Relaxed structures: ZrRuPdGa

One point defect at a time was put into ZrRuPdGa: Zr vacancy; Ru-on-Pd antisite. The perfect cell has 32 atoms. Its lattice was held, and the atoms relaxed.

ZrRuPdGa (I-4m2), relaxed in r2SCAN+rVV10:
{"group": "I-4m2", "cell": {"a": 4.226, "c": 7.02}, "sites": [["Ga", "2b", 0, 0, 0.5], ["Pd", "2d", 0, 0.5, 0.75], ["Ru", "2c", 0, 0.5, 0.25], ["Zr", "2a", 0, 0, 0]]}

A neutral Zr vacancy in ZrRuPdGa (I-4m2), 32-atom cell, relaxed in r2SCAN:
{"group": "I-4m2", "cell": {"a": 8.48, "c": 14.081}, "sites": [["Ga", "2c", 0, 0.5, 0.25], ["Ga", "2d", 0, 0.5, 0.75], ["Ga", "4e", 0, 0, 0.2481], ["Ga", "8g", 0.2431, 0.2431, 0], ["Pd", "8i", 0, 0.2398, 0.8817], ["Pd", "8i", 0, 0.2486, 0.3767], ["Ru", "8i", 0, 0.2454, 0.1241], ["Ru", "8i", 0, 0.2494, 0.6244], ["Zr", "2b", 0, 0, 0.5], ["Zr", "4f", 0, 0.5, 0.5003], ["Zr", "8h", 0.2495, 0.2505, 0.25]]}

A neutral Zr vacancy in ZrRuPdGa (I-4m2), 32-atom cell, relaxed in PBEsol:
{"group": "I-4m2", "cell": {"a": 8.396, "c": 14.092}, "sites": [["Ga", "2c", 0, 0.5, 0.25], ["Ga", "2d", 0, 0.5, 0.75], ["Ga", "4e", 0, 0, 0.2484], ["Ga", "8g", 0.2431, 0.2431, 0], ["Pd", "8i", 0, 0.2397, 0.8817], ["Pd", "8i", 0, 0.2488, 0.3765], ["Ru", "8i", 0, 0.245, 0.124], ["Ru", "8i", 0, 0.2496, 0.6244], ["Zr", "2b", 0, 0, 0.5], ["Zr", "4f", 0, 0.5, 0.5001], ["Zr", "8h", 0.2498, 0.2502, 0.25]]}

A neutral Zr vacancy in ZrRuPdGa (I-4m2), 32-atom cell, relaxed in r2SCAN+rVV10:
{"group": "I-4m2", "cell": {"a": 8.451, "c": 14.04}, "sites": [["Ga", "2c", 0, 0.5, 0.25], ["Ga", "2d", 0, 0.5, 0.75], ["Ga", "4e", 0, 0, 0.2482], ["Ga", "8g", 0.2432, 0.2432, 0], ["Pd", "8i", 0, 0.2396, 0.8819], ["Pd", "8i", 0, 0.2487, 0.3767], ["Ru", "8i", 0, 0.2449, 0.1237], ["Ru", "8i", 0, 0.2493, 0.6245], ["Zr", "2b", 0, 0, 0.5], ["Zr", "4f", 0, 0.5, 0.5003], ["Zr", "8h", 0.2496, 0.2504, 0.25]]}

A neutral Ru-on-Pd antisite in ZrRuPdGa (I-4m2), 32-atom cell, relaxed in r2SCAN:
{"group": "I-4m2", "cell": {"a": 8.48, "c": 14.081}, "sites": [["Ga", "8i", 0, 0.2511, 0.1228], ["Ga", "8i", 0, 0.2529, 0.6294], ["Pd", "2c", 0, 0.5, 0.25], ["Pd", "4e", 0, 0, 0.2543], ["Pd", "8g", 0.249, 0.249, 0], ["Ru", "2a", 0, 0, 0], ["Ru", "2b", 0, 0, 0.5], ["Ru", "2d", 0, 0.5, 0.75], ["Ru", "4f", 0, 0.5, 0.5071], ["Ru", "8h", 0.2455, 0.2545, 0.25], ["Zr", "8i", 0, 0.2491, 0.8701], ["Zr", "8i", 0, 0.2535, 0.3778]]}

A neutral Ru-on-Pd antisite in ZrRuPdGa (I-4m2), 32-atom cell, relaxed in PBEsol:
{"group": "I-4m2", "cell": {"a": 8.396, "c": 14.092}, "sites": [["Ga", "8i", 0, 0.2508, 0.1228], ["Ga", "8i", 0, 0.2524, 0.629], ["Pd", "2c", 0, 0.5, 0.25], ["Pd", "4e", 0, 0, 0.2536], ["Pd", "8g", 0.2491, 0.2491, 0], ["Ru", "2a", 0, 0, 0], ["Ru", "2b", 0, 0, 0.5], ["Ru", "2d", 0, 0.5, 0.75], ["Ru", "4f", 0, 0.5, 0.5062], ["Ru", "8h", 0.2457, 0.2543, 0.25], ["Zr", "8i", 0, 0.2496, 0.8702], ["Zr", "8i", 0, 0.2531, 0.3776]]}

A neutral Ru-on-Pd antisite in ZrRuPdGa (I-4m2), 32-atom cell, relaxed in r2SCAN+rVV10:
{"group": "I-4m2", "cell": {"a": 8.451, "c": 14.04}, "sites": [["Ga", "8i", 0, 0.2511, 0.1229], ["Ga", "8i", 0, 0.2528, 0.6292], ["Pd", "2c", 0, 0.5, 0.25], ["Pd", "4e", 0, 0, 0.2542], ["Pd", "8g", 0.249, 0.249, 0], ["Ru", "2a", 0, 0, 0], ["Ru", "2b", 0, 0, 0.5], ["Ru", "2d", 0, 0.5, 0.75], ["Ru", "4f", 0, 0.5, 0.507], ["Ru", "8h", 0.2455, 0.2545, 0.25], ["Zr", "8i", 0, 0.249, 0.8702], ["Zr", "8i", 0, 0.2535, 0.3777]]}
